Relaxed structures: Ba2AlTaO6

In Ba2AlTaO6, one Al atom in 4 was replaced by Zn, Ge or Sn. All runs used one cell of 40 atoms, in which the atoms and the lattice relaxed.

Zn substituting for Al in Ba2AlTaO6 (P4/mmm), 1 in 4, spin-polarized, relaxed in PBEsol (VASP):
{"group": "I4/mmm", "cell": {"a": 8.014, "c": 16.309}, "sites": [["Al", "2a", 0, 0, 0], ["Al", "4c", 0, 0.5, 0], ["Ba", "16m", 0.2477, 0.2477, 0.3858], ["O", "4e", 0, 0, 0.125], ["O", "4e", 0, 0, 0.3656], ["O", "8g", 0, 0.5, 0.1288], ["O", "8i", 0, 0.2457, 0], ["O", "8j", 0, 0.2682, 0.5], ["O", "16n", 0, 0.2502, 0.2476], ["Ta", "4d", 0, 0.5, 0.25], ["Ta", "4e", 0, 0, 0.2467], ["Zn", "2b", 0, 0, 0.5]]}

Ge substituting for Al in Ba2AlTaO6 (P4/mmm), 1 in 4, spin-polarized, relaxed in PBEsol (VASP):
{"group": "I4/mmm", "cell": {"a": 8.04, "c": 15.865}, "sites": [["Al", "2a", 0, 0, 0], ["Al", "4c", 0, 0.5, 0], ["Ba", "16m", 0.2489, 0.2489, 0.116], ["Ge", "2b", 0, 0, 0.5], ["O", "4e", 0, 0, 0.1247], ["O", "4e", 0, 0, 0.3745], ["O", "8g", 0, 0.5, 0.1246], ["O", "8i", 0, 0.2532, 0], ["O", "8j", 0, 0.2425, 0.5], ["O", "16n", 0, 0.2499, 0.2498], ["Ta", "4d", 0, 0.5, 0.25], ["Ta", "4e", 0, 0, 0.2488]]}

Sn substituting for Al in Ba2AlTaO6 (P4/mmm), 1 in 4, spin-polarized, relaxed in PBEsol (VASP):
{"group": "I4/mmm", "cell": {"a": 8.064, "c": 16.064}, "sites": [["Al", "2a", 0, 0, 0], ["Al", "4c", 0, 0.5, 0], ["Ba", "16m", 0.2461, 0.2461, 0.1165], ["O", "4e", 0, 0, 0.1247], ["O", "4e", 0, 0, 0.3705], ["O", "8g", 0, 0.5, 0.1264], ["O", "8i", 0, 0.2499, 0], ["O", "8j", 0, 0.2583, 0.5], ["O", "16n", 0, 0.2496, 0.2488], ["Sn", "2b", 0, 0, 0.5], ["Ta", "4d", 0, 0.5, 0.25], ["Ta", "4e", 0, 0, 0.2472]]}
